Computed properties of GaBNAs (P-6m2)

This crystal was derived from AlBNP (P-6m2; itself made from BN by substitution) by replacing P by As, then replacing Al by Ga.

How was it computed?
We optimised the atoms and lattice with plane-wave PBE+D3(BJ) in our DFT code, keeping the symmetry. For comparison we relaxed it with the machine-learned potential PET-MAD-S 1.6+D3(BJ) and r2SCAN+D3(BJ) (our DFT code).

Computing times, on virtual CPUs of a shared Intel Xeon (Granite Rapids) server
Method | k-points | One run
PBE+D3(BJ) (our DFT code) | 10×10×4 | 22 s on 1 CPU
r2SCAN+D3(BJ) (our DFT code) | 10×10×4 | 16 s on 1 CPU
PET-MAD-S 1.6+D3(BJ) | n/a | under 1 s on 1 CPU
One run is the wall time to compute the 4-atom cell from scratch, at fixed geometry with those k-points, plus any analysis of its bands, orbitals and charges, which differs between methods.

Where are the atoms?
Hexagonal, P-6m2 (No. 187), with a = 3.288 Å, c = 6.736 Å
B 1a (0, 0, 0)
N 1f (2/3, 1/3, 1/2)
Ga 1b (0, 0, 1/2)
As 1c (1/3, 2/3, 0)

What does the calculation predict?
Band gap (eV): PBE+D3(BJ) gives 0.00, r2SCAN+D3(BJ) gives 0.34
Formation energy (eV/atom): PBE+D3(BJ) gives 0.176, PET-MAD-S 1.6+D3(BJ) gives 0.022, r2SCAN+D3(BJ) gives 0.062
Volume per atom (Å³): PBE+D3(BJ) gives 15.77, PET-MAD-S 1.6+D3(BJ) gives 16.07, r2SCAN+D3(BJ) gives 16.09
Bulk modulus (GPa): PBE+D3(BJ) gives 73, PET-MAD-S 1.6+D3(BJ) gives 74
Harmonic-mean electron mass (m_e): r2SCAN+D3(BJ) gives 0.108
Harmonic-mean hole mass (m_e): r2SCAN+D3(BJ) gives 0.19

It has no band gap in PBE+D3(BJ).

What is known of its stability?
At 0 K, PBE+D3(BJ) finds no imaginary vibration at the zone centre, though local-orbital PBE+D4 in the program CP2K finds it unstable, with imaginary vibration at the zone centre (down to 133i cm⁻¹). In PBE+D3(BJ) it is unstable against its elements.